Relaxed structures from a DFT study of B on Ti's site in TiO2 (P42/mnm)

They can include metastable forms and reference structures, such as a clean host or a free molecule. Learned potentials proposed many of the starting structures, and made any amorphous part.

A periodic cell (BO52Ti25, charge -1), relaxed in r2SCAN:
78
Lattice="9.1927 0 -2.9531 0 4.5963 -8.8593 4.5963 9.1927 0" pbc="T T T"
O 8.191 5.373 -10.576
O 10.119 8.314 -10.35
Ti 6.818 6.975 -10.328
O 8.321 10.081 -10.343
Ti 11.485 11.449 -10.304
O 10.092 12.892 -10.335
Ti 9.231 4.581 -9.037
Ti 4.634 4.565 -8.867
O 1.469 6.046 -8.865
O 5.999 6 -8.866
O 10.545 6.034 -8.874
O 7.841 7.745 -8.892
O 3.23 7.829 -8.863
Ti 9.185 9.193 -8.886
O 6.018 10.591 -8.856
O 10.606 10.605 -8.859
O 7.813 12.377 -8.851
O 12.382 12.408 -8.859
Ti 4.566 9.178 -8.783
O 5.514 3.711 -7.377
O 3.701 5.488 -7.378
O 8.283 5.481 -7.38
Ti 6.932 6.844 -7.359
Ti 2.245 6.855 -7.442
O 5.514 8.306 -7.38
O 10.104 8.304 -7.381
O 3.718 10.133 -7.376
O 8.308 10.074 -7.396
O 12.895 10.095 -7.381
Ti 6.868 11.5 -7.393
Ti 11.59 11.455 -7.364
O 0.99 3.629 -7.224
Ti 9.222 4.595 -5.978
O 7.843 3.15 -5.875
O 3.253 3.17 -5.874
Ti 4.574 4.586 -5.948
O 5.997 6.003 -5.908
O 10.596 6.002 -5.905
O 3.226 7.803 -5.901
O 7.8 7.794 -5.914
Ti 9.175 9.2 -5.925
O 6.036 10.548 -5.876
O 10.596 10.601 -5.901
Ti 4.685 9.178 -5.812
O 0.903 3.707 -4.465
O 8.308 5.493 -4.45
Ti 11.423 6.888 -4.478
Ti 2.349 6.982 -4.487
Ti 2.314 2.337 -4.412
Ti 6.795 2.364 -4.428
O 5.504 3.718 -4.423
O 10.114 3.717 -4.436
O 3.689 5.51 -4.432
Ti 6.902 6.865 -4.407
O 5.505 8.285 -4.378
O 10.095 8.306 -4.441
O 8.278 10.081 -4.422
O 12.789 9.964 -4.176
O 5.951 1.427 -2.954
O 3.212 3.215 -2.966
O 7.787 3.218 -2.953
Ti 9.177 4.575 -2.996
O 6.029 5.951 -2.97
O 10.623 6.02 -2.958
O 3.187 7.818 -2.955
O 7.846 7.755 -2.975
Ti 9.139 9.19 -2.953
O 1.349 1.431 -2.933
Ti 4.525 4.663 -2.932
O 12.351 7.962 -2.944
B 12.666 9.304 -2.945
Ti 4.632 9.174 -2.758
O 5.587 8.22 -1.623
O 3.691 0.887 -1.479
O 5.495 3.714 -1.475
O 3.714 5.549 -1.465
Ti 6.881 6.899 -1.45
Ti 2.263 2.265 -1.435

A periodic cell (BO52Ti25, charge +1), relaxed in r2SCAN:
78
Lattice="9.1927 0 -2.9531 0 4.5963 -8.8593 4.5963 9.1927 0" pbc="T T T"
O 8.299 5.371 -10.653
Ti 6.956 6.872 -10.369
O 10.125 8.244 -10.383
O 10.102 12.871 -10.354
O 8.357 10.039 -10.338
Ti 11.517 11.467 -10.279
O 1.374 5.83 -9.061
Ti 9.214 4.591 -9.034
Ti 4.609 4.611 -8.909
O 6.034 5.96 -8.886
O 10.56 6.011 -8.867
O 3.163 7.747 -8.863
O 7.87 7.702 -8.903
Ti 4.575 9.194 -8.898
O 5.977 10.622 -8.9
O 10.624 10.578 -8.884
O 7.821 12.355 -8.867
O 12.366 12.425 -8.865
Ti 9.281 9.048 -8.826
O 5.507 3.717 -7.386
O 3.683 5.461 -7.398
O 8.282 5.485 -7.38
Ti 6.893 6.81 -7.365
O 5.508 8.267 -7.423
O 10.139 8.285 -7.36
O 8.306 10.018 -7.443
O 3.734 10.099 -7.376
O 12.868 10.107 -7.401
Ti 6.892 11.489 -7.422
Ti 11.419 11.57 -7.373
Ti 2.352 6.895 -7.298
O 1 3.55 -7.096
Ti 9.161 4.624 -5.966
Ti 4.719 9.168 -5.971
O 3.275 3.129 -5.885
O 7.819 3.161 -5.898
Ti 4.533 4.575 -5.905
O 5.979 6.011 -5.895
O 10.603 6.012 -5.9
O 3.218 7.756 -5.927
O 7.763 7.793 -5.897
Ti 9.118 9.254 -5.898
O 6.059 10.484 -5.888
O 10.547 10.628 -5.933
O 10.127 3.705 -4.458
Ti 6.849 2.317 -4.429
Ti 2.247 2.353 -4.427
O 0.902 3.689 -4.424
O 5.509 3.736 -4.423
O 3.685 5.478 -4.432
O 8.3 5.499 -4.415
Ti 2.317 6.862 -4.356
Ti 6.866 6.949 -4.411
Ti 11.498 6.95 -4.39
O 5.449 8.307 -4.362
O 10.089 8.288 -4.441
O 8.284 10.058 -4.418
O 12.674 9.996 -4.335
B 13.102 9.274 -3.099
O 3.216 3.157 -2.987
O 7.803 3.202 -2.972
Ti 9.273 4.555 -3.047
O 10.651 6.013 -2.952
O 12.482 7.935 -3.039
Ti 9.218 9.194 -2.973
Ti 4.459 9.359 -3.027
O 1.36 1.369 -2.939
O 5.939 1.439 -2.949
Ti 4.646 4.611 -2.948
O 5.965 6.036 -2.898
O 3.261 7.775 -2.937
O 7.745 7.812 -2.91
O 3.728 0.89 -1.48
Ti 2.352 2.298 -1.503
O 5.511 3.693 -1.473
O 3.678 5.463 -1.472
Ti 7.109 6.718 -1.463
O 5.395 9.139 -0.487

A periodic cell (BO52Ti25, charge +3), relaxed in r2SCAN:
78
Lattice="9.1927 0 -2.9531 0 4.5963 -8.8593 4.5963 9.1927 0" pbc="T T T"
O 8.442 5.608 -10.561
O 10.13 8.274 -10.372
O 10.081 12.862 -10.37
Ti 6.886 6.927 -10.328
O 8.392 10.053 -10.343
Ti 11.472 11.447 -10.255
Ti 4.574 4.557 -8.917
Ti 9.097 4.658 -8.897
O 6.06 5.944 -8.902
O 1.27 5.972 -8.896
O 10.609 5.962 -8.887
O 3.175 7.758 -8.898
O 7.821 7.782 -8.872
Ti 4.529 9.214 -8.904
O 6.024 10.528 -8.918
O 7.736 12.394 -8.912
O 12.337 12.459 -8.874
Ti 9.294 9.024 -8.832
O 10.62 10.565 -8.85
O 4.74 12.873 -8.769
O 5.318 12.683 -7.497
O 5.457 3.676 -7.392
O 3.703 5.491 -7.436
O 8.303 5.518 -7.422
Ti 2.351 6.864 -7.428
Ti 6.852 6.878 -7.375
O 5.49 8.256 -7.425
O 10.133 8.251 -7.366
O 3.707 10.055 -7.374
O 8.353 10.07 -7.417
O 12.878 10.135 -7.445
Ti 6.98 11.36 -7.43
Ti 11.399 11.54 -7.345
O 3.133 3.215 -5.977
Ti 4.665 9.139 -5.984
O 7.818 3.195 -5.92
Ti 4.586 4.635 -5.92
Ti 9.137 4.615 -5.907
O 5.978 6.001 -5.911
O 10.633 5.998 -5.92
O 3.21 7.756 -5.938
O 7.771 7.806 -5.91
Ti 9.175 9.201 -5.867
O 6.026 10.538 -5.942
O 10.67 10.545 -5.889
Ti 2.237 2.379 -4.499
O 0.864 3.705 -4.538
O 5.481 3.685 -4.467
O 10.111 3.713 -4.485
O 8.322 5.519 -4.452
Ti 2.324 6.846 -4.497
Ti 11.485 6.885 -4.521
O 8.314 10.095 -4.454
Ti 6.901 2.339 -4.387
O 3.708 5.485 -4.439
Ti 6.877 6.982 -4.393
O 5.446 8.329 -4.369
O 10.102 8.276 -4.415
O 8.445 0.938 -4.231
Ti 4.434 9.364 -3.077
B 9.126 0.914 -2.969
O 1.377 1.368 -2.959
O 6.005 1.409 -2.963
O 3.174 3.183 -2.998
O 7.793 3.253 -2.982
Ti 4.634 4.58 -2.97
Ti 9.322 4.596 -3.02
O 10.651 6.031 -2.964
Ti 9.22 9.22 -2.977
O 5.985 6.009 -2.938
O 12.571 7.742 -2.889
O 3.256 7.828 -2.902
O 7.733 7.824 -2.922
Ti 2.328 2.27 -1.567
O 3.702 0.906 -1.482
O 5.488 3.676 -1.498
O 3.693 5.465 -1.505
Ti 7.09 6.669 -1.485

A periodic cell (BO52Ti25, charge +2, atomic moments summing to 0.9 μB), relaxed in r2SCAN:
78
Lattice="9.1927 0 -2.9531 0 4.5963 -8.8593 4.5963 9.1927 0" pbc="T T T"
O 8.449 5.553 -10.559
O 10.124 8.278 -10.357
Ti 11.496 11.516 -10.378
O 10.047 12.865 -10.362
Ti 6.891 6.931 -10.346
O 8.334 10.014 -10.343
Ti 4.579 4.547 -8.904
Ti 9.059 4.697 -8.883
O 6.043 5.945 -8.905
O 10.595 5.972 -8.891
O 1.259 6.13 -8.897
O 3.196 7.774 -8.892
O 7.816 7.759 -8.876
Ti 4.528 9.249 -8.898
O 6.002 10.565 -8.896
O 7.805 12.344 -8.89
O 12.373 12.438 -8.909
Ti 9.336 9.058 -8.84
O 10.586 10.563 -8.841
O 5.232 13.154 -8.782
O 5.53 12.841 -7.523
O 5.484 3.688 -7.389
O 3.682 5.474 -7.427
O 8.269 5.51 -7.419
Ti 2.373 6.889 -7.382
Ti 6.836 6.9 -7.403
O 10.121 8.243 -7.365
O 5.487 8.273 -7.423
O 8.348 10.031 -7.405
O 3.695 10.075 -7.39
O 12.878 10.131 -7.441
Ti 7.034 11.321 -7.389
Ti 11.391 11.508 -7.406
O 3.168 3.185 -5.954
O 10.585 5.971 -5.953
Ti 4.624 9.127 -5.974
O 5.997 10.568 -5.956
O 7.815 3.162 -5.919
Ti 4.599 4.631 -5.91
Ti 9.146 4.614 -5.905
O 5.959 6.009 -5.916
O 3.209 7.776 -5.931
O 7.757 7.796 -5.913
O 10.666 10.528 -5.902
Ti 9.183 9.161 -5.846
Ti 2.206 2.377 -4.482
O 0.854 3.707 -4.538
O 5.503 3.677 -4.461
O 10.094 3.718 -4.504
O 8.273 5.498 -4.452
O 8.297 10.088 -4.455
Ti 6.931 2.306 -4.428
O 3.707 5.478 -4.445
Ti 2.28 6.801 -4.415
Ti 6.893 6.948 -4.399
Ti 11.518 6.939 -4.409
O 10.044 8.248 -4.419
O 5.443 8.335 -4.382
O 8.477 0.873 -4.231
Ti 4.438 9.342 -3.076
B 9.187 0.82 -2.957
O 1.379 1.369 -2.953
O 5.998 1.384 -2.97
O 3.172 3.188 -3.002
O 7.788 3.202 -2.985
Ti 4.637 4.569 -2.977
Ti 9.294 4.566 -3.009
O 10.564 5.941 -2.966
O 12.288 7.71 -2.964
Ti 9.197 9.251 -2.974
O 5.962 6.019 -2.93
O 3.226 7.814 -2.927
O 7.712 7.818 -2.914
O 3.678 0.901 -1.471
Ti 2.326 2.298 -1.535
O 5.497 3.683 -1.5
O 3.682 5.463 -1.511
Ti 7.081 6.673 -1.472

A periodic cell (BO128Ti63, charge -1), relaxed in r2SCAN:
192
Lattice="-9.1927 -9.1927 0 9.1927 -9.1927 0 0 -9.1927 11.8124" pbc="T T T"
Ti 4.544 -9.186 0.002
O -1.019 -17.616 1.227
Ti 2.251 -16.128 1.421
Ti -2.364 -16.032 1.471
O -3.703 -14.689 1.475
O 0.899 -14.67 1.465
O -5.487 -12.902 1.482
O -0.913 -12.891 1.482
O 3.696 -12.873 1.47
Ti -6.93 -11.456 1.465
Ti -2.303 -11.489 1.469
Ti 2.277 -11.487 1.474
Ti 6.852 -11.519 1.516
O -3.69 -10.085 1.467
O 0.892 -10.088 1.478
O 5.465 -10.092 1.467
O -5.498 -8.301 1.487
O -0.91 -8.29 1.474
O 3.669 -8.292 1.484
Ti -2.3 -6.888 1.475
Ti 2.279 -6.887 1.476
O -3.694 -5.481 1.478
O 0.884 -5.494 1.468
O -0.894 -3.658 1.47
O -8.227 -10.163 1.626
Ti 0.017 -18.411 2.797
O -3.203 -16.994 2.94
O 1.34 -16.958 2.938
O -1.372 -15.24 2.917
Ti 0.005 -13.789 2.944
O -3.209 -12.383 2.949
O 1.39 -12.393 2.95
O 5.99 -12.374 2.95
O 7.766 -10.572 2.945
Ti -4.601 -9.204 2.949
Ti 4.586 -9.2 2.949
O -1.399 -5.988 2.948
O 3.199 -15.18 2.968
Ti -4.619 -13.782 2.973
Ti 4.546 -13.813 2.953
O -7.767 -12.438 2.971
O -5.947 -10.622 2.974
O -1.405 -10.591 2.951
O 3.187 -10.589 2.951
Ti -0.008 -9.19 2.976
O -3.199 -7.789 2.951
O 1.385 -7.787 2.954
O 3.185 -5.992 2.953
Ti 0.012 -4.592 2.955
O 0.889 -19.286 4.391
O -0.918 -17.49 4.428
O 3.679 -17.489 4.417
Ti -2.28 -16.125 4.428
Ti 2.292 -16.081 4.404
O -3.69 -14.688 4.422
O 0.893 -14.683 4.428
O 5.501 -14.681 4.418
O -5.494 -12.898 4.443
O -0.917 -12.899 4.415
O 3.695 -12.883 4.43
O 8.288 -12.883 4.422
Ti -6.91 -11.479 4.414
Ti -2.309 -11.492 4.42
Ti 2.296 -11.486 4.435
Ti 6.902 -11.473 4.437
O -3.689 -10.081 4.439
O 0.894 -10.092 4.433
O 5.486 -10.089 4.431
O -0.907 -8.291 4.438
O 3.687 -8.29 4.426
Ti -2.293 -6.898 4.422
Ti 2.293 -6.896 4.438
O 0.886 -5.501 4.435
Ti 0.001 -18.374 5.841
O 1.386 -21.58 5.904
O -1.394 -19.787 5.903
O 3.189 -19.777 5.901
Ti 4.591 -18.373 5.901
O -3.211 -16.981 5.903
O 1.393 -16.988 5.896
O 5.98 -16.979 5.9
O -6 -15.191 5.911
O -1.403 -15.186 5.898
O 3.192 -15.19 5.893
O 7.789 -15.185 5.908
Ti -4.582 -13.8 5.906
Ti -0.014 -13.784 5.898
Ti 4.617 -13.805 5.905
Ti 9.18 -13.783 5.908
O -3.199 -12.385 5.904
O 1.387 -12.389 5.898
O 5.996 -12.385 5.901
O -1.395 -10.595 5.901
O 3.19 -10.586 5.903
Ti 4.586 -9.186 5.906
O 1.395 -7.799 5.91
Ti 0.007 -9.189 5.962
O -0.915 -22.092 7.39
Ti -2.304 -20.682 7.382
Ti 2.29 -20.672 7.366
O -3.687 -19.275 7.366
O 0.896 -19.283 7.373
O -5.513 -17.491 7.389
O -0.906 -17.484 7.368
O 3.686 -17.48 7.38
Ti -6.901 -16.084 7.4
Ti -2.292 -16.089 7.385
Ti 2.286 -16.082 7.365
Ti 6.935 -16.135 7.38
O -8.299 -14.685 7.377
O -3.692 -14.683 7.387
O 0.885 -14.693 7.369
O 5.501 -14.687 7.384
O -5.499 -12.884 7.374
O -0.906 -12.88 7.383
O 3.699 -12.897 7.361
Ti -2.293 -11.467 7.365
Ti 2.28 -11.482 7.388
O -3.708 -10.086 7.376
O 0.89 -10.098 7.415
O -0.918 -8.3 7.378
Ti -0.002 -18.382 8.83
O -5.995 -15.182 8.84
Ti 4.579 -13.781 8.826
O 1.427 -12.439 8.832
O 3.245 -10.623 8.83
Ti 0.006 -22.986 8.862
O -3.207 -21.575 8.855
O 1.39 -21.585 8.853
O -1.403 -19.782 8.854
O 3.187 -19.781 8.853
Ti -4.6 -18.399 8.858
Ti 4.58 -18.386 8.857
O -7.853 -16.963 8.867
O -3.199 -16.983 8.854
O 1.384 -16.978 8.85
O 5.99 -16.994 8.865
O -1.4 -15.181 8.857
O 3.186 -15.183 8.851
O 7.821 -15.24 8.888
Ti -4.647 -13.816 8.853
Ti 0.007 -13.776 8.851
O -3.204 -12.374 8.856
O -1.428 -10.572 8.861
Ti 0.022 -9.229 9.02
O 0.969 -10.17 10.18
O 0.898 -23.865 10.341
O -0.913 -22.084 10.323
O 3.696 -22.066 10.335
Ti -2.302 -20.682 10.331
Ti 2.277 -20.682 10.325
O -3.69 -19.277 10.339
O 0.892 -19.281 10.328
O 5.466 -19.285 10.339
O -5.499 -17.495 10.319
O -0.91 -17.482 10.332
O 3.669 -17.484 10.323
Ti -2.3 -16.083 10.33
Ti 2.283 -16.077 10.324
Ti 6.82 -16.036 10.336
O -3.694 -14.675 10.326
O 0.883 -14.684 10.337
O 5.489 -14.687 10.329
O -0.893 -12.852 10.336
O 3.705 -12.901 10.325
Ti -2.354 -11.512 10.289
Ti 2.276 -11.467 10.341
Ti -6.942 -16.133 10.384
O 8.176 -17.619 10.582
O -1.422 -24.365 11.81
Ti -0.021 -22.986 11.809
O -3.205 -21.582 11.808
O 1.381 -21.576 11.808
O -5.985 -19.787 11.809
O -1.398 -19.788 11.809
O 3.174 -19.775 11.807
O 7.741 -19.622 11.811
Ti -4.601 -18.378 11.81
Ti -0.007 -18.378 11.809
B 8.064 -18.28 11.811
O -3.211 -16.974 11.809
O 1.388 -16.982 11.807
O 5.923 -16.965 11.809
O -7.733 -16.938 11.81
O -5.97 -15.163 11.808
O -1.406 -15.172 11.809
O 3.187 -15.186 11.809
Ti -4.611 -13.8 11.809
Ti -0.017 -13.772 11.805
Ti 4.541 -13.745 11.811
O -3.168 -12.371 11.809
O 1.408 -12.401 11.809

A periodic cell (BO128Ti63, charge +1), relaxed in r2SCAN:
192
Lattice="-9.1927 -9.1927 0 9.1927 -9.1927 0 0 -9.1927 11.8124" pbc="T T T"
O 3.157 -15.23 0.004
O -3.186 -12.417 0.002
O -5.974 -10.609 0.003
O -3.192 -7.8 -0.001
O 5.922 -7.765 0.006
O -1.393 -5.993 0
O 3.216 -6.02 0.001
Ti -4.519 -13.872 0.085
O -0.895 -17.618 1.165
Ti -2.251 -16.148 1.447
O 0.898 -14.733 1.443
Ti 2.33 -16.104 1.531
O -3.66 -14.723 1.508
O -5.466 -12.942 1.47
O -0.898 -12.915 1.481
O 3.7 -12.902 1.463
Ti -6.894 -11.491 1.468
Ti -2.286 -11.509 1.48
Ti 2.29 -11.501 1.472
Ti 6.922 -11.475 1.496
O -3.672 -10.097 1.466
O 0.899 -10.098 1.473
O 5.5 -10.099 1.455
O -5.513 -8.333 1.479
O -0.903 -8.302 1.462
O 3.68 -8.315 1.489
Ti -2.289 -6.9 1.487
Ti 2.301 -6.91 1.474
O -3.698 -5.501 1.459
O 0.903 -5.5 1.461
O -0.871 -3.66 1.477
O -8.195 -10.239 1.775
Ti 0.011 -18.399 2.802
O -3.156 -17.042 2.929
O 1.354 -16.974 2.941
O -1.345 -15.275 2.915
O 3.199 -15.221 2.921
Ti 0.012 -13.825 2.945
Ti 4.634 -13.796 2.918
O 6.01 -12.389 2.915
Ti -4.59 -9.246 2.948
Ti -0.02 -9.183 2.909
Ti 4.598 -9.219 2.95
O -3.199 -7.796 2.948
O 1.388 -7.801 2.95
O -1.4 -5.998 2.947
Ti -4.615 -13.782 2.996
O -7.725 -12.485 2.991
O -3.197 -12.393 2.957
O 1.396 -12.408 2.951
O -5.912 -10.66 2.985
O -1.388 -10.605 2.953
O 3.192 -10.608 2.956
O 7.761 -10.556 2.955
O 3.194 -6.007 2.957
Ti 0.05 -4.594 2.952
O 0.91 -19.306 4.43
O -0.9 -17.505 4.439
O 3.687 -17.507 4.421
Ti -2.277 -16.147 4.419
O -3.674 -14.714 4.426
O 0.918 -14.689 4.432
O 5.481 -14.677 4.421
O -0.906 -12.923 4.413
O 3.681 -12.89 4.402
O 8.298 -12.887 4.421
Ti -6.914 -11.474 4.432
Ti -2.291 -11.51 4.427
Ti 2.289 -11.507 4.432
Ti 6.909 -11.494 4.448
O -3.668 -10.092 4.443
O 0.897 -10.099 4.416
O 5.478 -10.118 4.437
O -0.903 -8.304 4.437
O 3.702 -8.301 4.42
Ti -2.3 -6.898 4.414
Ti 2.299 -6.908 4.416
O 0.885 -5.527 4.442
Ti 2.291 -16.126 4.462
O -5.469 -12.919 4.461
Ti -0.002 -18.404 5.841
Ti 0.034 -9.241 5.848
O -1.403 -19.8 5.906
O -3.196 -17.003 5.906
O 1.395 -16.99 5.906
O 5.979 -16.978 5.902
O -5.993 -15.211 5.912
O -1.385 -15.204 5.902
O 3.195 -15.191 5.895
O 7.775 -15.183 5.902
Ti -4.568 -13.817 5.902
Ti -0.007 -13.806 5.905
Ti 4.542 -13.741 5.868
O -7.787 -12.415 5.913
O -3.176 -12.399 5.921
O 1.373 -12.367 5.925
O 5.98 -12.395 5.896
O -5.977 -10.615 5.913
O -1.375 -10.604 5.907
O 3.165 -10.584 5.922
Ti -4.596 -9.208 5.904
Ti 4.587 -9.207 5.905
O 1.397 -7.82 5.903
Ti -0.005 -4.6 5.904
O -0.91 -22.1 7.386
Ti -2.302 -20.697 7.397
Ti 2.299 -20.7 7.381
O -3.712 -19.307 7.385
O 0.907 -19.3 7.377
O -5.505 -17.499 7.388
O -0.896 -17.501 7.375
O 3.682 -17.501 7.374
Ti -6.902 -16.099 7.354
Ti -2.276 -16.106 7.379
Ti 2.3 -16.09 7.402
Ti 6.822 -16.032 7.359
O -8.304 -14.716 7.379
O -3.674 -14.699 7.396
O 0.917 -14.672 7.393
O 5.48 -14.665 7.36
O -5.479 -12.908 7.384
O -0.9 -12.896 7.387
O 3.665 -12.876 7.396
Ti -2.284 -11.488 7.38
Ti 2.235 -11.44 7.415
O -3.673 -10.089 7.385
O 0.855 -10.045 7.446
O -0.936 -8.272 7.377
Ti 0.005 -18.399 8.812
O 5.952 -16.968 8.824
O -5.991 -15.205 8.824
Ti -4.566 -13.78 8.839
Ti 4.607 -13.802 8.818
Ti -0.141 -9.015 8.796
Ti 0.004 -23.001 8.86
O -3.206 -21.597 8.859
O 1.401 -21.605 8.855
O -1.402 -19.797 8.854
O 3.204 -19.805 8.858
Ti -4.586 -18.377 8.855
Ti 4.583 -18.392 8.855
O -7.832 -17.014 8.887
O -3.186 -16.998 8.857
O 1.392 -16.983 8.855
O -1.386 -15.194 8.863
O 3.207 -15.194 8.856
O 7.801 -15.231 8.864
Ti -0.001 -13.782 8.864
O -3.183 -12.371 8.864
O 1.356 -12.32 8.921
O -1.328 -10.591 8.884
O 3.14 -10.552 8.91
O 0.907 -23.889 10.333
O -0.904 -22.101 10.324
O 3.699 -22.098 10.335
Ti -2.294 -20.699 10.345
Ti 2.291 -20.693 10.333
O -3.698 -19.308 10.332
O 0.903 -19.297 10.323
O 5.501 -19.279 10.331
O -5.459 -17.476 10.328
O -0.898 -17.498 10.33
O 3.676 -17.503 10.324
Ti -6.847 -16.056 10.297
Ti -2.28 -16.096 10.337
Ti 2.296 -16.089 10.344
Ti 6.837 -16.075 10.321
O -3.696 -14.696 10.339
O 0.917 -14.672 10.338
O 5.48 -14.691 10.316
O -0.914 -12.898 10.345
O 3.719 -12.924 10.348
Ti -2.276 -11.46 10.33
O 8.077 -17.593 10.438
Ti 2.48 -11.636 10.368
O -8.391 -18.438 11.333
O -7.812 -17.142 11.642
B 8.504 -18.308 11.678
O -1.314 -10.454 11.74
O -1.418 -24.387 11.789
Ti -0.001 -23.003 11.806
O 1.39 -21.594 11.81
O -1.389 -19.803 11.808
O 3.191 -19.798 11.808
Ti -4.575 -18.377 11.801
Ti 0.007 -18.402 11.773
Ti 4.582 -18.389 11.808
O 1.395 -16.992 11.806
Ti -4.581 -13.771 11.786
Ti -0.01 -13.782 11.808
O -3.157 -12.365 11.811
O 1.383 -12.344 11.785

A periodic cell (BO128Ti63, charge +3), relaxed in r2SCAN:
192
Lattice="-9.1927 -9.1927 0 9.1927 -9.1927 0 0 -9.1927 11.8124" pbc="T T T"
B -0.058 -17.464 0.008
O 1.275 -17.011 0.004
Ti -4.477 -13.907 0.041
Ti 0.029 -13.765 0.003
Ti 4.599 -13.774 0.001
O -3.174 -12.425 0.004
O 1.416 -12.386 0.007
O 6.032 -12.353 0.011
O -1.401 -10.589 0.005
O 3.208 -10.588 0.006
Ti -4.607 -9.208 0.009
Ti 4.622 -9.202 0.012
O -3.198 -7.811 0.005
O 1.421 -7.809 0.004
O 6.015 -7.79 0.011
O -6.006 -6.016 0.011
O -1.397 -6.014 0.008
O 3.234 -6.011 0.004
Ti -0.011 -4.625 0.011
O -1.24 -1.431 0.088
O 0.138 -0.935 0.117
O -0.744 -17.382 1.268
O -8.477 -10.314 1.395
Ti -2.272 -16.088 1.492
Ti 2.318 -16.092 1.505
O -3.666 -14.711 1.519
O 0.907 -14.691 1.481
O -5.454 -12.921 1.456
O -0.885 -12.88 1.491
O 3.714 -12.894 1.484
Ti -6.822 -11.622 1.468
Ti -2.276 -11.51 1.477
Ti 2.314 -11.489 1.489
O -3.72 -10.119 1.474
O 0.906 -10.097 1.481
O 5.512 -10.116 1.475
O -5.511 -8.295 1.471
O -0.891 -8.295 1.47
O 3.724 -8.297 1.493
Ti -2.302 -6.914 1.486
Ti 2.313 -6.906 1.475
O -3.691 -5.499 1.475
O 0.913 -5.521 1.484
O -0.889 -3.724 1.497
Ti 6.865 -11.551 1.569
O -3.125 -17.032 2.935
O 1.393 -17.021 2.94
Ti 4.601 -13.841 2.941
O -6.046 -10.579 2.908
Ti -0.006 -9.176 2.911
Ti -0.08 -18.32 2.975
O -1.38 -15.196 2.965
O 3.191 -15.201 2.954
Ti -4.606 -13.777 3.014
Ti 0.022 -13.805 2.957
O -7.769 -12.427 2.954
O -3.19 -12.4 2.961
O 1.414 -12.391 2.967
O 6.008 -12.417 2.984
O -1.401 -10.585 2.957
O 3.21 -10.595 2.968
O 7.753 -10.545 2.962
Ti -4.595 -9.211 2.956
Ti 4.61 -9.209 2.961
O -3.201 -7.809 2.956
O 1.414 -7.802 2.959
O -1.4 -6.013 2.963
O 3.207 -5.988 2.96
Ti 0.005 -4.628 2.96
O 0.869 -19.274 4.355
O -0.895 -17.477 4.418
O 3.698 -17.492 4.433
Ti -2.317 -16.064 4.449
O -3.698 -14.694 4.44
O 0.912 -14.693 4.443
O 5.483 -14.695 4.442
O -5.481 -12.874 4.444
O -0.891 -12.89 4.438
O 3.693 -12.887 4.424
O 8.305 -12.886 4.431
Ti -6.918 -11.469 4.419
Ti -2.284 -11.503 4.41
Ti 2.305 -11.502 4.441
O -3.707 -10.111 4.427
O 0.908 -10.098 4.414
O -0.886 -8.299 4.439
O 3.721 -8.285 4.429
Ti -2.296 -6.906 4.441
Ti 2.312 -6.895 4.417
O 0.905 -5.513 4.447
Ti 2.293 -16.119 4.456
Ti 6.911 -11.487 4.484
O 5.49 -10.11 4.455
Ti 0.055 -9.228 5.828
O -1.389 -19.783 5.92
O 3.187 -19.774 5.897
Ti 0.022 -18.405 5.93
O -3.19 -16.991 5.913
O 1.408 -17.006 5.914
O -5.987 -15.189 5.924
O -1.393 -15.192 5.913
O 3.199 -15.191 5.906
O 7.785 -15.183 5.912
Ti -9.188 -13.786 5.908
Ti -4.597 -13.78 5.947
Ti 0.006 -13.787 5.915
Ti 4.555 -13.752 5.87
O -7.792 -12.381 5.898
O -3.175 -12.391 5.929
O 1.389 -12.366 5.936
O 5.992 -12.395 5.919
O -1.376 -10.588 5.909
O 3.171 -10.573 5.938
Ti -4.59 -9.203 5.914
Ti 4.594 -9.198 5.918
O -3.192 -7.799 5.916
O 1.415 -7.813 5.91
Ti -2.261 -11.482 7.343
O -0.911 -8.254 7.343
O -0.894 -22.085 7.391
Ti -2.296 -20.69 7.416
Ti 2.308 -20.687 7.386
O -3.714 -19.301 7.404
O 0.904 -19.289 7.378
O -5.498 -17.483 7.401
O -0.888 -17.493 7.371
O 3.729 -17.483 7.402
Ti -6.897 -16.094 7.358
Ti -2.286 -16.099 7.394
Ti 2.317 -16.088 7.402
Ti 6.852 -16.03 7.384
O -8.285 -14.701 7.386
O -3.692 -14.689 7.397
O 0.92 -14.683 7.396
O 5.488 -14.692 7.371
O -5.48 -12.887 7.397
O -0.887 -12.885 7.4
O 3.685 -12.878 7.408
Ti 2.255 -11.443 7.418
O -3.669 -10.103 7.388
O 0.858 -10.039 7.455
Ti -0.138 -9.025 8.745
Ti 4.621 -13.81 8.804
Ti 0.017 -22.979 8.865
O -3.188 -21.604 8.866
O 1.418 -21.583 8.858
O -1.401 -19.779 8.866
O 3.219 -19.789 8.862
Ti -4.601 -18.384 8.871
Ti 0.003 -18.38 8.865
Ti 4.625 -18.396 8.872
O -7.804 -17.028 8.903
O -3.195 -16.998 8.869
O 1.414 -16.997 8.86
O 6.079 -17.035 8.885
O -6 -15.192 8.87
O -1.394 -15.198 8.866
O 3.217 -15.191 8.867
O 7.822 -15.212 8.865
Ti -4.589 -13.814 8.878
Ti 0.007 -13.812 8.875
O -3.161 -12.384 8.87
O 1.368 -12.34 8.921
O 3.133 -10.56 8.923
O -1.329 -10.548 8.934
O 0.91 -23.877 10.346
O -0.883 -22.073 10.333
O 3.715 -22.083 10.342
Ti -2.289 -20.69 10.35
Ti 2.317 -20.673 10.339
O -3.718 -19.309 10.347
O 0.906 -19.291 10.331
O -0.886 -17.49 10.338
O 3.728 -17.494 10.333
Ti -6.871 -16.076 10.317
Ti -2.297 -16.106 10.349
Ti 2.315 -16.102 10.345
O -3.689 -14.688 10.348
O 0.912 -14.712 10.337
O 5.525 -14.721 10.319
Ti -2.299 -11.533 10.285
O 5.542 -19.294 10.364
O -5.502 -17.473 10.356
Ti 6.909 -16.08 10.361
O -0.894 -12.913 10.355
O 3.773 -12.94 10.354
Ti 2.49 -11.698 10.359
O 8.465 -17.46 10.559
O -1.403 -24.342 11.809
O -6.075 -19.768 11.792
Ti 0.021 -18.4 11.8
O 1.434 -12.451 11.785
